Computed properties of NaAgHgO2 (I4mm)

The starting structure is that of Na2HgO2 (I4/mmm), with half of the Na replaced by Ag in one ordered arrangement.

We optimised the atoms and lattice with plane-wave PBEsol in VASP, keeping the symmetry. For comparison we relaxed it with the machine-learned potential MACE-MPA-0.

Computing times, on virtual CPUs of a shared server
Method | k-points | One run
PBEsol (VASP) | 11×11×11 | 1.8 min on 1 CPU
r2SCAN (VASP) | 11×11×11 | 4.1 min on 2 CPUs
MACE-MPA-0 | n/a | under 1 s on 1 CPU
One run is the wall time to compute the 5-atom cell from scratch, at fixed geometry with those k-points, plus any analysis of its bands, orbitals and charges, which differs between methods.

A machine-learned potential finds that this structure, once disturbed, distorts and gains at least 27 meV per atom. The density of states is a broadened average over interpolated bands, and can be 20% or more from the value at the Fermi level itself.

Property | Method and value
Formation energy (eV/atom) | PBEsol gives −0.587, MACE-MPA-0 gives −0.677
Volume per atom (Å³) | PBEsol gives 15.27, MACE-MPA-0 gives 16.47
Bulk modulus (GPa) | MACE-MPA-0 gives 50
Density of states at E_F (states/eV per atom) | PBEsol gives 0.12
Highest phonon at Γ (cm⁻¹) | PBEsol gives 561, MACE-MPA-0 gives 561

It has no band gap in PBEsol, and the states at the Fermi level are mainly O p and Ag d.

At 0 K, PBEsol finds no imaginary vibration at the zone centre, though MACE-MPA-0 finds it unstable, with imaginary vibration in a supercell of 80 atoms (down to 121i cm⁻¹).

The crystal is tetragonal (I4mm). Its primitive cell in extended XYZ format, in Å:
5
Lattice="-3.3702 0 0 0 3.3702 0 1.6851 -1.6851 -6.7236" pbc="T T T"
O 0 0 -1.987
O -1.685 1.685 -4.663
Na -1.685 1.685 -2.349
Ag 0 0 -4.459
Hg -1.685 1.685 -6.713